Relaxed structures: LaB2C

One point defect at a time was put into LaB2C: C-on-B antisite; B-on-C antisite; La vacancy (3-fold site). The perfect cell has 48 atoms. Its lattice was held, and the atoms relaxed.

A neutral C-on-B antisite in LaB2C (R-3m), 48-atom cell, relaxed in r2SCAN:
48
Lattice="0 -7.7541 -3.9826 -6.7152 3.877 -3.9826 6.7152 3.877 -3.9826" pbc="T T T"
La 0.008 -0.002 -8.267
La -3.349 1.931 -7.945
La -3.35 -1.937 -7.693
La 3.352 -1.938 -7.707
La -0.002 3.861 -7.693
B -1.485 -5.806 -5.965
C 0.005 -5.81 -5.967
B 1.498 -5.802 -5.974
B -4.286 -4.193 -5.976
B -2.411 -4.177 -5.974
B 2.416 -4.172 -5.973
B 4.289 -4.203 -5.982
C -5.049 -2.906 -5.985
C -1.642 -2.895 -5.989
C 1.704 -2.852 -5.955
C 5.031 -2.914 -5.976
B -5.793 -1.609 -5.979
B -0.901 -1.588 -5.978
B 5.755 -1.615 -5.977
B 0.96 -1.539 -5.969
B -4.853 0 -5.974
C -3.361 0 -5.974
B -1.867 0 -5.974
C 1.829 0 -5.974
C 3.252 0 -5.974
B 4.753 0 -5.974
B 0.96 1.539 -5.979
B -0.901 1.588 -5.97
B 5.755 1.615 -5.971
C -1.642 2.895 -5.959
C 1.704 2.852 -5.993
C 5.031 2.914 -5.972
B -4.286 4.193 -5.972
B -2.411 4.177 -5.974
B 2.416 4.172 -5.975
B 4.289 4.203 -5.966
B -1.485 5.806 -5.983
C 0.005 5.81 -5.981
B 1.498 5.802 -5.973
La -0.002 -3.861 -4.254
La -3.35 1.937 -4.255
La 3.352 1.938 -4.241
La -3.349 -1.931 -4.002
La 0.03 3.877 -3.983
La 0.008 0.002 -3.68
B 0.923 -2.268 -1.986
C 1.666 -0.971 -1.98
La 0.001 0 0

A neutral C-on-B antisite in LaB2C (R-3m), 48-atom cell, relaxed in PBEsol:
48
Lattice="0 -7.6919 -3.9272 -6.6614 3.8459 -3.9272 6.6614 3.8459 -3.9272" pbc="T T T"
B 0.908 2.257 -9.824
La 0.007 -0.001 -8.148
La -3.323 1.916 -7.834
La -3.323 -1.92 -7.589
La 3.325 -1.922 -7.601
La -0.002 3.83 -7.588
B -1.484 -5.76 -5.883
C 0.005 -5.765 -5.883
B 1.496 -5.758 -5.889
B -4.247 -4.169 -5.895
B -2.398 -4.153 -5.892
B 4.25 -4.178 -5.898
B 2.4 -4.147 -5.889
C -5.009 -2.884 -5.904
C -1.63 -2.872 -5.907
C 4.99 -2.888 -5.892
C 1.69 -2.829 -5.872
B -0.888 -1.57 -5.894
B 5.714 -1.59 -5.894
B 0.955 -1.511 -5.885
B -4.825 0 -5.891
C -3.335 0 -5.891
B -1.843 0 -5.891
C 1.807 0 -5.891
C 3.229 0 -5.891
B 4.729 0 -5.891
B 0.955 1.511 -5.897
B -0.888 1.57 -5.887
B 5.714 1.59 -5.887
C 1.69 2.829 -5.91
C -5.009 2.884 -5.878
C -1.63 2.872 -5.875
C 4.99 2.888 -5.89
B 2.4 4.147 -5.893
B -4.247 4.169 -5.886
B -2.398 4.153 -5.889
B 4.25 4.178 -5.883
B -1.484 5.76 -5.899
C 0.005 5.765 -5.899
B 1.496 5.758 -5.892
La -0.002 -3.83 -4.193
La -3.323 1.92 -4.193
La 3.325 1.922 -4.181
La -3.323 -1.916 -3.947
La 0.03 3.846 -3.927
La 0.007 0.001 -3.634
B 0.908 -2.257 -1.957
La -0.001 0 0

A neutral B-on-C antisite in LaB2C (R-3m), 48-atom cell, relaxed in r2SCAN:
{"group": "C2/m", "cell": {"a": 11.116, "b": 13.43, "c": 8.717, "beta": 107.05}, "sites": [["B", "2b", 0, 0.5, 0], ["B", "4g", 0, 0.1114, 0], ["B", "4g", 0, 0.3815, 0], ["B", "8j", 0.0688, 0.3192, 0.862], ["B", "8j", 0.0696, 0.1797, 0.8611], ["B", "8j", 0.1798, 0.0695, 0.6377], ["B", "8j", 0.1807, 0.4298, 0.6398], ["B", "8j", 0.249, 0.1391, 0.4997], ["C", "2a", 0, 0, 0], ["C", "4f", 0.25, 0.25, 0.5], ["C", "8j", 0.1244, 0.3761, 0.751], ["C", "8j", 0.1249, 0.1245, 0.7497], ["La", "4h", 0, 0.2497, 0.5], ["La", "4i", 0.0608, 0, 0.3115], ["La", "4i", 0.0615, 0.5, 0.3166], ["La", "4i", 0.2445, 0, 0.9993], ["La", "8j", 0.1908, 0.2498, 0.1905]]}

A neutral B-on-C antisite in LaB2C (R-3m), 48-atom cell, relaxed in PBEsol:
{"group": "C2/m", "cell": {"a": 10.993, "b": 13.323, "c": 8.636, "beta": 107.35}, "sites": [["B", "2b", 0, 0.5, 0], ["B", "4g", 0, 0.1122, 0], ["B", "4g", 0, 0.3805, 0], ["B", "8j", 0.0687, 0.3186, 0.8624], ["B", "8j", 0.0693, 0.18, 0.8618], ["B", "8j", 0.1804, 0.0691, 0.637], ["B", "8j", 0.1812, 0.4304, 0.6388], ["B", "8j", 0.2491, 0.1383, 0.4997], ["C", "2a", 0, 0, 0], ["C", "4f", 0.25, 0.25, 0.5], ["C", "8j", 0.1246, 0.376, 0.7509], ["C", "8j", 0.125, 0.1243, 0.7498], ["La", "4h", 0, 0.2497, 0.5], ["La", "4i", 0.0607, 0, 0.3116], ["La", "4i", 0.0615, 0.5, 0.3164], ["La", "4i", 0.2451, 0, 0.9994], ["La", "8j", 0.1905, 0.2499, 0.1903]]}

A neutral La vacancy (3-fold site) in LaB2C (R-3m), 48-atom cell, relaxed in r2SCAN:
{"group": "R3m", "cell": {"a": 13.43, "c": 11.948}, "sites": [["B", "18c", 0.0271, 0.3346, 0.8299], ["B", "18c", 0.0274, 0.1948, 0.8324], ["B", "18c", 0.1381, 0.0012, 0.5067], ["B", "18c", 0.1642, 0.4722, 0.8282], ["C", "9b", 0.0849, 0.1698, 0.1649], ["C", "9b", 0.1672, 0.0836, 0.8351], ["C", "18c", 0.0859, 0.4176, 0.1682], ["La", "3a", 0, 0, 0.0133], ["La", "3a", 0, 0, 0.6933], ["La", "9b", 0.001, 0.5005, 0.3097], ["La", "9b", 0.0054, 0.5027, 0.9986], ["La", "9b", 0.17, 0.3401, 0.0218]]}

A neutral La vacancy (3-fold site) in LaB2C (R-3m), 48-atom cell, relaxed in PBEsol:
{"group": "R3m", "cell": {"a": 13.323, "c": 11.782}, "sites": [["B", "18c", 0.0279, 0.3344, 0.8299], ["B", "18c", 0.0283, 0.1956, 0.8326], ["B", "18c", 0.1373, 0.0009, 0.5066], ["B", "18c", 0.1648, 0.4716, 0.8281], ["C", "9b", 0.0847, 0.1695, 0.1658], ["C", "9b", 0.1667, 0.0834, 0.8354], ["C", "18c", 0.0857, 0.4176, 0.1677], ["La", "3a", 0, 0, 0.0115], ["La", "3a", 0, 0, 0.6927], ["La", "9b", 0.0011, 0.5006, 0.3099], ["La", "9b", 0.0044, 0.5022, 0.9991], ["La", "9b", 0.1696, 0.3391, 0.0217]]}
